Computed properties of LaBiIn2O6 (R32)

This crystal was built from LaBiAl2O6 (R32; itself made from LaAlO3 by substitution) by replacing Al by In.

The geometry is from PBEsol (our DFT code, 420 eV cutoff) under symmetry constraints. Single-point runs followed with the hybrid r2SCANh (our DFT code) and r2SCAN (VASP). Values from the machine-learned potential MACE-MPA-0 follow a separate relaxation.

Computing times, on virtual CPUs of a shared Intel Xeon (Granite Rapids) server
Method | k-points | One run
PBEsol (our DFT code) | 8×8×8 | 2 min on 1 CPU
r2SCAN (VASP) | 8×8×8 | not given
r2SCANh (our DFT code) | 4×4×4 | 2.9 min on 2 CPUs
MACE-MPA-0 | n/a | under 1 s on 1 CPU
One run is the wall time to compute the 10-atom cell from scratch, at fixed geometry with those k-points, plus any analysis of its bands, orbitals and charges, which differs between methods.

A machine-learned potential finds that this structure, once disturbed, distorts and gains at least 51 meV per atom. Spin-orbit coupling is left out of the properties listed below, though the crystal holds Bi. In PBEsol, the valence edge lies off the points of symmetry and was only roughly located, which at times puts the hole mass 10% or more off.

Band gap (eV): PBEsol gives 1.95, r2SCANh gives 2.95, r2SCAN gives 2.28
Formation energy (eV/atom): PBEsol gives −1.923
Volume per atom (Å³): PBEsol gives 13.86, MACE-MPA-0 gives 14.37
Harmonic-mean electron mass (m_e): PBEsol gives 0.643, r2SCAN gives 0.647
Harmonic-mean hole mass (m_e): PBEsol gives 1.89, r2SCAN gives 2.08

In PBEsol the gap is indirect; the valence edge is mainly O p; the conduction edge is mainly Bi p.

At 0 K, MACE-MPA-0 finds it unstable, with imaginary vibration at the zone centre (down to 145i cm⁻¹).

The crystal is trigonal (R32). Its primitive cell in POSCAR format:
LaBiIn2O6
1.0
0 3.3877 4.648
-2.9338 -1.6938 4.648
2.9338 -1.6938 4.648
O In La Bi
6 2 1 1
Direct
0.6057 0 0.3943
0 0.3943 0.6057
0.3943 0.6057 0
0.8904 0.5 0.1096
0.1096 0.8904 0.5
0.5 0.1096 0.8904
0.7493 0.7493 0.7493
0.2507 0.2507 0.2507
0 0 0
0.5 0.5 0.5

La has 3 O at 2.31 Å; In has 6 O at 2.14 to 2.16 Å; Bi has 3 O at 2.29 Å.